Tetragonal Nb3MoV8 from first principles

This crystal was built from TaV2 (Fd-3m) by replacing Ta by Nb, then replacing 25% of the Nb by Mo in an ordered pattern.

Method
We optimised the atoms and lattice with plane-wave r2SCAN, keeping the symmetry. For comparison we relaxed it with PBEsol and the machine-learned potential PET-OMat-S.

Computing times, on virtual CPUs of a shared AMD EPYC server
Method | k-points | One run
r2SCAN | 7×7×5 | 1.8 min on 1 CPU
PBEsol | 7×7×5 | 52 s on 1 CPU
PET-OMat-S | n/a | under 1 s on 1 CPU
One run is the wall time to compute the 12-atom cell from scratch, at fixed geometry with those k-points, plus any analysis of its bands, orbitals and charges, which differs between methods.

The density of states is a broadened average over interpolated bands, and can be 20% or more from the value at the Fermi level itself.

Properties
Formation energy (eV/atom): r2SCAN gives −0.056, PBEsol gives −0.043, PET-OMat-S gives −0.057
Volume per atom (Å³): r2SCAN gives 14.85, PBEsol gives 14.51, PET-OMat-S gives 15.07
Bulk modulus (GPa): PBEsol gives 208, PET-OMat-S gives 181
Density of states within 0.4 eV of E_F (states/eV per atom): r2SCAN gives 1.14, PBEsol gives 1.15
Shear modulus (GPa): PBEsol gives 48, PET-OMat-S gives 55
Debye temperature from elasticity (K): PBEsol gives 351, PET-OMat-S gives 377

It has no band gap in r2SCAN, and the states at the Fermi level are mainly V d.

Stability
At 0 K, r2SCAN finds no imaginary vibration at the zone centre. Its r2SCAN energy of mixing from NbV2 and MoV2 in the Fd-3m structure is −18 meV/atom.

Structure
The crystal is tetragonal (P-4m2). Its primitive cell in fractional coordinates:
a, b, c = 5.009, 5.009, 7.101 Å; α, β, γ = 90°, 90°, 90°
V 0 0.7484 0.8766
V 0.5 0.2515 0.3731
V 0.2484 0.5 0.6234
V 0.7515 0 0.1269
V 0.7516 0.5 0.6234
V 0.2485 0 0.1269
V 0 0.2516 0.8766
V 0.5 0.7485 0.3731
Mo 0 0.5 0.25
Nb 0.5 0 0.75
Nb 0 0 0.4984
Nb 0.5 0.5 0.0016